Relaxed structures: CdHgSe2

In CdHgSe2, every Hg atom was replaced by Mg, Zn or Pb. Each began in the structure of CdHgSe2, and the atoms and the lattice relaxed within its symmetry.

CdPbSe2 (P3m1), held on the lattice of CdHgSe2, relaxed in PBEsol:
{"group": "P3m1", "cell": {"a": 4.322, "c": 7.049}, "sites": [["Cd", "1b", "1/3", "2/3", 0.9808], ["Pb", "1c", "2/3", "1/3", 0.5092], ["Se", "1b", "1/3", "2/3", 0.3422], ["Se", "1c", "2/3", "1/3", 0.9178]]}
